Crystal record: WRu6Si5 (Cmmm)

This crystal was derived from WRu6Al5 (Cmmm) by replacing Al by Si.

Method
Structure relaxed by r2SCAN in a DFT program. Relaxed separately: the hybrid HSE06, PBEsol and the machine-learned potential PET-OMat-S.

Computing times, on virtual CPUs of a shared AMD EPYC server
Method | k-points | One run
r2SCAN | 8×8×5 | 71 s on 1 CPU
PBEsol | 8×8×5 | 47 s on 1 CPU
r2SCAN+SOC | 8×8×5 | 84 s on 2 CPUs
HSE06 | 8×8×5 | 61 s on 8 CPUs
HSEsol | 8×8×5 | 55 s on 8 CPUs
PET-OMat-S | n/a | under 1 s on 1 CPU
One run is the wall time to compute the 12-atom cell from scratch, at fixed geometry with those k-points, plus any analysis of its bands, orbitals and charges, which differs between methods.

A machine-learned potential finds that this structure, once disturbed, distorts and gains at least 12 meV per atom. HSE06 tends to make a metal's bands too wide and its moments too large, so a GGA is often nearer to measurement. The density of states is a broadened average over interpolated bands, and can be 20% or more from the value at the Fermi level itself.

Properties
Formation energy (eV/atom): r2SCAN gives −0.412, HSE06 gives −0.559, PBEsol gives −0.470, PET-OMat-S gives −0.401
Volume per atom (Å³): r2SCAN gives 12.92, HSE06 gives 12.77, PBEsol gives 12.84, PET-OMat-S gives 13.18
Bulk modulus (GPa): r2SCAN gives 275, PBEsol gives 275, PET-OMat-S gives 244
Density of states within 0.4 eV of E_F (states/eV per atom): r2SCAN gives 0.65, HSE06 gives 0.45, PBEsol gives 0.68
Shear modulus (GPa): r2SCAN gives 92, PBEsol gives 92, PET-OMat-S gives 63
Debye temperature from elasticity (K): r2SCAN gives 432, PBEsol gives 432, PET-OMat-S gives 362
Highest phonon at Γ (cm⁻¹): PBEsol gives 417, PET-OMat-S gives 396

It has no band gap in r2SCAN, and the states at the Fermi level are mainly Ru d and W d. It has none in HSE06 or HSEsol either.

Stability
At 0 K, PBEsol finds no imaginary vibration at the zone centre.

Structure
Orthorhombic, Cmmm (No. 65), with a = 4.129 Å, b = 12.423 Å, c = 6.044 Å
Si 2d (0, 0, 1/2), 4i (0, 0.3378, 0), 4j (0, 0.3336, 1/2)
Ru 4l (0, 1/2, 0.266), 8n (0, 0.1689, 0.256)
W 2a (0, 0, 0)